Relaxed structures: SrMgGa4

In SrMgGa4, every Sr atom was replaced by Ca, Ba or La. Each began in the structure of SrMgGa4, and the atoms and the lattice relaxed within its symmetry.

SrMgGa4 (P6/mmm), relaxed in PBEsol (VASP):
{"group": "P6/mmm", "cell": {"a": 4.53, "c": 7.05}, "sites": [["Ga", "4h", "1/3", "2/3", 0.2992], ["Mg", "1b", 0, 0, 0.5], ["Sr", "1a", 0, 0, 0]]}

SrMgGa4 (P6/mmm), relaxed in SCAN+rVV10 (VASP):
{"group": "P6/mmm", "cell": {"a": 4.513, "c": 7.151}, "sites": [["Ga", "4h", "1/3", "2/3", 0.3032], ["Mg", "1b", 0, 0, 0.5], ["Sr", "1a", 0, 0, 0]]}

CaMgGa4 (P6/mmm), relaxed in PBEsol (VASP):
{"group": "P6/mmm", "cell": {"a": 4.495, "c": 6.649}, "sites": [["Ca", "1a", 0, 0, 0], ["Ga", "4h", "1/3", "2/3", 0.2825], ["Mg", "1b", 0, 0, 0.5]]}

CaMgGa4 (P6/mmm), relaxed in SCAN+rVV10 (VASP):
{"group": "P6/mmm", "cell": {"a": 4.481, "c": 6.696}, "sites": [["Ca", "1a", 0, 0, 0], ["Ga", "4h", "1/3", "2/3", 0.2871], ["Mg", "1b", 0, 0, 0.5]]}

BaMgGa4 (P6/mmm), relaxed in PBEsol (VASP):
{"group": "P6/mmm", "cell": {"a": 4.533, "c": 7.496}, "sites": [["Ba", "1a", 0, 0, 0], ["Ga", "4h", "1/3", "2/3", 0.3102], ["Mg", "1b", 0, 0, 0.5]]}

BaMgGa4 (P6/mmm), relaxed in SCAN+rVV10 (VASP):
{"group": "P6/mmm", "cell": {"a": 4.53, "c": 7.57}, "sites": [["Ba", "1a", 0, 0, 0], ["Ga", "4h", "1/3", "2/3", 0.3129], ["Mg", "1b", 0, 0, 0.5]]}

LaMgGa4 (P6/mmm), relaxed in PBEsol (VASP):
{"group": "P6/mmm", "cell": {"a": 4.511, "c": 6.79}, "sites": [["Ga", "4h", "1/3", "2/3", 0.2926], ["La", "1a", 0, 0, 0], ["Mg", "1b", 0, 0, 0.5]]}

LaMgGa4 (P6/mmm), relaxed in SCAN+rVV10 (VASP):
{"group": "P6/mmm", "cell": {"a": 4.513, "c": 6.862}, "sites": [["Ga", "4h", "1/3", "2/3", 0.2948], ["La", "1a", 0, 0, 0], ["Mg", "1b", 0, 0, 0.5]]}

LaMgGa4 (P6/mmm), relaxed in LAK (VASP):
{"group": "P6/mmm", "cell": {"a": 4.58, "c": 6.999}, "sites": [["Ga", "4h", "1/3", "2/3", 0.2989], ["La", "1a", 0, 0, 0], ["Mg", "1b", 0, 0, 0.5]]}

CaMgGa4 (P6/mmm), held on the lattice of SrMgGa4, relaxed in r2SCAN (VASP):
{"group": "P6/mmm", "cell": {"a": 4.527, "c": 7.215}, "sites": [["Ca", "1a", 0, 0, 0], ["Ga", "4h", "1/3", "2/3", 0.2863], ["Mg", "1b", 0, 0, 0.5]]}

CaMgGa4 (P6/mmm), held on the lattice of SrMgGa4, relaxed in PBEsol (VASP):
{"group": "P6/mmm", "cell": {"a": 4.529, "c": 7.051}, "sites": [["Ca", "1a", 0, 0, 0], ["Ga", "4h", "1/3", "2/3", 0.2864], ["Mg", "1b", 0, 0, 0.5]]}

CaMgGa4 (P6/mmm), held on the lattice of SrMgGa4, relaxed in SCAN+rVV10 (VASP):
{"group": "P6/mmm", "cell": {"a": 4.513, "c": 7.151}, "sites": [["Ca", "1a", 0, 0, 0], ["Ga", "4h", "1/3", "2/3", 0.291], ["Mg", "1b", 0, 0, 0.5]]}
